Relaxed structures: C40H60N2O6

Hydrostatic pressure was applied to C40H60N2O6. The atoms and the lattice relaxed at each pressure.

C40H60N2O6 (P-1), at 1 GPa, relaxed in rVV10 (our DFT code) (doubtful):
{"group": "P-1", "cell": {"a": 4.796, "b": 10.43, "c": 16.315, "alpha": 96.4, "beta": 93.05, "gamma": 96.12}, "sites": [["C", "2i", 0.0285, 0.962, 0.6521], ["C", "2i", 0.0442, 0.925, 0.2879], ["C", "2i", 0.0514, 0.9338, 0.037], ["C", "2i", 0.1097, 0.3161, 0.7643], ["C", "2i", 0.1138, 0.2041, 0.6955], ["C", "2i", 0.1302, 0.6689, 0.8628], ["C", "2i", 0.1593, 0.3917, 0.3272], ["C", "2i", 0.1731, 0.065, 0.0268], ["C", "2i", 0.1847, 0.6558, 0.2136], ["C", "2i", 0.1856, 0.5411, 0.1464], ["C", "2i", 0.1916, 0.7932, 0.8354], ["C", "2i", 0.2711, 0.3776, 0.2408], ["C", "2i", 0.2759, 0.3493, 0.4766], ["C", "2i", 0.3044, 0.6362, 0.9288], ["C", "2i", 0.3788, 0.3562, 0.3899], ["C", "2i", 0.4028, 0.1518, 0.0625], ["C", "2i", 0.4136, 0.8803, 0.8714], ["C", "2i", 0.4692, 0.2787, 0.036], ["C", "2i", 0.4752, 0.8374, 0.4778], ["C", "2i", 0.4966, 0.3079, 0.537], ["H", "2i", 0.0127, 0.0575, 0.7756], ["H", "2i", 0.0196, 0.0232, 0.4126], ["H", "2i", 0.0293, 0.2319, 0.6366], ["H", "2i", 0.039, 0.672, 0.6723], ["H", "2i", 0.0545, 0.5562, 0.0922], ["H", "2i", 0.0669, 0.8245, 0.7855], ["H", "2i", 0.084, 0.2799, 0.4728], ["H", "2i", 0.0901, 0.13, 0.3375], ["H", "2i", 0.1106, 0.4917, 0.344], ["H", "2i", 0.146, 0.2595, 0.9518], ["H", "2i", 0.2137, 0.4445, 0.5003], ["H", "2i", 0.2229, 0.4047, 0.7455], ["H", "2i", 0.2274, 0.2949, 0.8201], ["H", "2i", 0.2539, 0.951, 0.6596], ["H", "2i", 0.2705, 0.5433, 0.9529], ["H", "2i", 0.2729, 0.9203, 0.2919], ["H", "2i", 0.2962, 0.7405, 0.1906], ["H", "2i", 0.2989, 0.6359, 0.4685], ["H", "2i", 0.3089, 0.639, 0.2694], ["H", "2i", 0.3169, 0.2772, 0.2248], ["H", "2i", 0.3172, 0.8659, 0.4344], ["H", "2i", 0.3244, 0.105, 0.5297], ["H", "2i", 0.3342, 0.1887, 0.6864], ["H", "2i", 0.3899, 0.9424, 0.1323], ["H", "2i", 0.3997, 0.5358, 0.1262], ["H", "2i", 0.4135, 0.8658, 0.5405], ["H", "2i", 0.4334, 0.572, 0.6066], ["H", "2i", 0.4411, 0.333, 0.6009], ["H", "2i", 0.4496, 0.2624, 0.3667], ["H", "2i", 0.4734, 0.4382, 0.2418], ["N", "2i", 0.0899, 0.4152, 0.1743], ["O", "2i", 0.1157, 0.8508, 0.0832], ["O", "2i", 0.3128, 0.322, 0.9751], ["O", "2i", 0.4472, 0.9962, 0.8407]]}

C40H60N2O6 (P-1), at 1 GPa, relaxed in r2SCAN+D3(BJ) (our DFT code):
{"group": "P-1", "cell": {"a": 4.821, "b": 10.385, "c": 16.163, "alpha": 96.51, "beta": 93.12, "gamma": 96.54}, "sites": [["C", "2i", 0.022, 0.9636, 0.6537], ["C", "2i", 0.0492, 0.9222, 0.2874], ["C", "2i", 0.0532, 0.9325, 0.036], ["C", "2i", 0.1092, 0.3182, 0.7647], ["C", "2i", 0.1133, 0.2057, 0.696], ["C", "2i", 0.133, 0.6698, 0.8627], ["C", "2i", 0.1579, 0.389, 0.3266], ["C", "2i", 0.1727, 0.0649, 0.027], ["C", "2i", 0.1812, 0.5397, 0.1462], ["C", "2i", 0.1825, 0.6542, 0.2139], ["C", "2i", 0.1918, 0.7948, 0.8362], ["C", "2i", 0.2675, 0.3765, 0.2398], ["C", "2i", 0.2775, 0.3477, 0.4762], ["C", "2i", 0.3094, 0.6359, 0.9274], ["C", "2i", 0.3786, 0.3564, 0.3893], ["C", "2i", 0.4017, 0.1515, 0.0629], ["C", "2i", 0.4127, 0.8818, 0.8725], ["C", "2i", 0.4644, 0.2793, 0.0377], ["C", "2i", 0.477, 0.8376, 0.478], ["C", "2i", 0.4976, 0.3076, 0.5365], ["H", "2i", 0.0017, 0.0615, 0.7768], ["H", "2i", 0.0174, 0.0219, 0.4116], ["H", "2i", 0.0334, 0.2333, 0.6365], ["H", "2i", 0.0361, 0.6765, 0.6727], ["H", "2i", 0.0516, 0.5547, 0.092], ["H", "2i", 0.0643, 0.8271, 0.7877], ["H", "2i", 0.0888, 0.277, 0.4722], ["H", "2i", 0.1018, 0.1272, 0.3368], ["H", "2i", 0.1063, 0.4879, 0.3437], ["H", "2i", 0.1408, 0.2605, 0.9555], ["H", "2i", 0.2146, 0.4419, 0.5002], ["H", "2i", 0.2226, 0.4066, 0.7461], ["H", "2i", 0.2236, 0.2971, 0.8209], ["H", "2i", 0.243, 0.9513, 0.6635], ["H", "2i", 0.2745, 0.9166, 0.2931], ["H", "2i", 0.2778, 0.5425, 0.9507], ["H", "2i", 0.294, 0.739, 0.1911], ["H", "2i", 0.3, 0.6364, 0.4697], ["H", "2i", 0.3044, 0.6375, 0.2699], ["H", "2i", 0.3138, 0.2769, 0.2231], ["H", "2i", 0.3209, 0.866, 0.4346], ["H", "2i", 0.324, 0.1056, 0.5301], ["H", "2i", 0.3307, 0.1892, 0.6878], ["H", "2i", 0.3926, 0.5347, 0.126], ["H", "2i", 0.394, 0.941, 0.1289], ["H", "2i", 0.4186, 0.8668, 0.541], ["H", "2i", 0.4386, 0.5697, 0.6071], ["H", "2i", 0.4451, 0.3334, 0.6007], ["H", "2i", 0.4528, 0.2641, 0.3659], ["H", "2i", 0.4669, 0.4381, 0.241], ["N", "2i", 0.0863, 0.4139, 0.174], ["O", "2i", 0.119, 0.8489, 0.0806], ["O", "2i", 0.3061, 0.3227, 0.9784], ["O", "2i", 0.4444, 0.9986, 0.844]]}

C40H60N2O6 (P-1), at 4 GPa, relaxed in rVV10 (Quantum ESPRESSO) (doubtful):
{"group": "P-1", "cell": {"a": 4.54, "b": 10.017, "c": 16.14, "alpha": 96.57, "beta": 93.3, "gamma": 93.43}, "sites": [["C", "2i", 0.032, 0.9432, 0.6478], ["C", "2i", 0.0483, 0.9339, 0.0402], ["C", "2i", 0.0625, 0.9387, 0.2941], ["C", "2i", 0.0952, 0.3066, 0.7617], ["C", "2i", 0.0999, 0.6691, 0.863], ["C", "2i", 0.1058, 0.1922, 0.6915], ["C", "2i", 0.1647, 0.4009, 0.3303], ["C", "2i", 0.1665, 0.7943, 0.8322], ["C", "2i", 0.1793, 0.0652, 0.027], ["C", "2i", 0.2155, 0.6623, 0.2167], ["C", "2i", 0.2213, 0.5456, 0.1476], ["C", "2i", 0.2627, 0.3549, 0.4819], ["C", "2i", 0.273, 0.6363, 0.9328], ["C", "2i", 0.3018, 0.3792, 0.2462], ["C", "2i", 0.3855, 0.3617, 0.3966], ["C", "2i", 0.3981, 0.8813, 0.8677], ["C", "2i", 0.418, 0.1515, 0.0626], ["C", "2i", 0.4847, 0.8443, 0.474], ["C", "2i", 0.4878, 0.3066, 0.5442], ["C", "2i", 0.4906, 0.2787, 0.0325], ["H", "2i", 0.002, 0.96, 0.5817], ["H", "2i", 0.0178, 0.9568, 0.2289], ["H", "2i", 0.0221, 0.2247, 0.6319], ["H", "2i", 0.0389, 0.8252, 0.7795], ["H", "2i", 0.0452, 0.6612, 0.6716], ["H", "2i", 0.0623, 0.2852, 0.4751], ["H", "2i", 0.0824, 0.5643, 0.0929], ["H", "2i", 0.0971, 0.1503, 0.3452], ["H", "2i", 0.1105, 0.5064, 0.3453], ["H", "2i", 0.1558, 0.258, 0.9448], ["H", "2i", 0.1908, 0.4544, 0.5055], ["H", "2i", 0.2102, 0.3986, 0.7441], ["H", "2i", 0.2193, 0.2814, 0.8177], ["H", "2i", 0.2343, 0.5421, 0.9592], ["H", "2i", 0.2677, 0.9276, 0.6614], ["H", "2i", 0.2956, 0.639, 0.4593], ["H", "2i", 0.3032, 0.1005, 0.533], ["H", "2i", 0.3033, 0.9311, 0.3029], ["H", "2i", 0.3177, 0.8817, 0.4323], ["H", "2i", 0.3309, 0.7503, 0.1956], ["H", "2i", 0.3384, 0.171, 0.6834], ["H", "2i", 0.3441, 0.6413, 0.2732], ["H", "2i", 0.3546, 0.2733, 0.234], ["H", "2i", 0.3876, 0.9403, 0.139], ["H", "2i", 0.4191, 0.5662, 0.5976], ["H", "2i", 0.4237, 0.3323, 0.6085], ["H", "2i", 0.4247, 0.8719, 0.5384], ["H", "2i", 0.4472, 0.5375, 0.1271], ["H", "2i", 0.4687, 0.2634, 0.374], ["H", "2i", 0.4843, 0.5617, 0.7505], ["N", "2i", 0.1248, 0.4162, 0.175], ["O", "2i", 0.1094, 0.8506, 0.0906], ["O", "2i", 0.3296, 0.3221, 0.9687], ["O", "2i", 0.4408, 0.9978, 0.8334]]}
